Relaxed structures: InP

Hydrostatic pressure was applied to InP. The atoms and the lattice relaxed at each pressure.

InP (F-43m), at 2 GPa, relaxed in LDA (VASP):
{"group": "F-43m", "cell": {"a": 5.783}, "sites": [["In", "4a", 0, 0, 0], ["P", "4c", 0.25, 0.25, 0.25]]}

InP (F-43m), at 2 GPa, relaxed in rSCAN (VASP):
{"group": "F-43m", "cell": {"a": 5.846}, "sites": [["In", "4a", 0, 0, 0], ["P", "4c", 0.25, 0.25, 0.25]]}

InP (F-43m), at 4 GPa, relaxed in LDA (VASP):
{"group": "F-43m", "cell": {"a": 5.737}, "sites": [["In", "4a", 0, 0, 0], ["P", "4c", 0.25, 0.25, 0.25]]}

InP (F-43m), at 4 GPa, relaxed in rSCAN (VASP):
{"group": "F-43m", "cell": {"a": 5.8}, "sites": [["In", "4a", 0, 0, 0], ["P", "4c", 0.25, 0.25, 0.25]]}

InP (F-43m), at 6 GPa, relaxed in LDA (VASP):
{"group": "F-43m", "cell": {"a": 5.696}, "sites": [["In", "4a", 0, 0, 0], ["P", "4c", 0.25, 0.25, 0.25]]}

InP (F-43m), at 6 GPa, relaxed in rSCAN (VASP):
{"group": "F-43m", "cell": {"a": 5.757}, "sites": [["In", "4a", 0, 0, 0], ["P", "4c", 0.25, 0.25, 0.25]]}
